Relaxed structures: CrSiTe3

One point defect at a time was put into CrSiTe3: Si interstitial; Cr interstitial; C interstitial. The perfect cell has 30 atoms. Its lattice was held, and the atoms relaxed.

A neutral Si interstitial in CrSiTe3 (R-3), 30-atom cell, spin-polarized, relaxed in rev-vdW-DF2 (VASP):
{"group": "P-3", "cell": {"a": 6.814, "c": 20.414}, "sites": [["Cr", "2c", 0, 0, 0.1754], ["Cr", "2d", "1/3", "2/3", 0.1791], ["Cr", "2d", "1/3", "2/3", 0.4986], ["Si", "1a", 0, 0, 0], ["Si", "2c", 0, 0, 0.444], ["Si", "2d", "1/3", "2/3", 0.7721], ["Si", "2d", "1/3", "2/3", 0.8855], ["Te", "6g", 0.0039, 0.6377, 0.5835], ["Te", "6g", 0.0285, 0.7, 0.2582], ["Te", "6g", 0.0379, 0.3391, 0.0915]]}

A neutral Cr interstitial in CrSiTe3 (R-3), 30-atom cell, spin-polarized, relaxed in rev-vdW-DF2 (VASP):
{"group": "P-3", "cell": {"a": 6.814, "c": 20.414}, "sites": [["Cr", "1a", 0, 0, 0], ["Cr", "2c", 0, 0, 0.1697], ["Cr", "2d", "1/3", "2/3", 0.1718], ["Cr", "2d", "1/3", "2/3", 0.499], ["Si", "2c", 0, 0, 0.444], ["Si", "2d", "1/3", "2/3", 0.7798], ["Si", "2d", "1/3", "2/3", 0.8933], ["Te", "6g", 0.0028, 0.6369, 0.5839], ["Te", "6g", 0.0269, 0.6968, 0.2523], ["Te", "6g", 0.0393, 0.3376, 0.0848]]}

A neutral C interstitial in CrSiTe3 (R-3), 30-atom cell, spin-polarized, relaxed in rev-vdW-DF2 (VASP):
31
Lattice="-6.8136 0 0 3.4068 5.9008 0 0 0 -20.4141" pbc="T T T"
Cr -3.495 1.933 -20.331
Cr -0.088 3.892 -20.275
Si 3.314 5.864 -19.167
Te 1.176 2.1 -18.601
Te -2.27 3.706 -18.599
Te 0.831 5.886 -18.597
Te -0.911 1.953 -15.279
Te 2.195 4.127 -15.282
Te -1.242 5.728 -15.278
Si -3.393 1.969 -14.709
Cr -6.797 0.003 -13.556
Cr 0.018 3.938 -13.594
Si -3.38 1.968 -12.422
Te 0.945 1.988 -11.87
Te -2.129 4.119 -11.868
Te 1.257 5.706 -11.86
Te -1.141 1.939 -8.695
Te -4.454 0.232 -8.577
Te -4.194 3.837 -8.494
Si 0.146 4.011 -7.911
Cr 0.028 0.074 -7.007
Cr -3.178 1.788 -6.738
C -1.667 0.744 -6.555
Si -0.085 3.836 -5.62
Te -5.58 1.7 -5.154
Te -2.585 3.92 -5.184
Te -2.526 0.078 -4.613
Te -1.314 2.135 -1.616
Te 2.053 3.717 -1.622
Te -1.033 5.836 -1.566
Si 3.29 5.863 -1.038
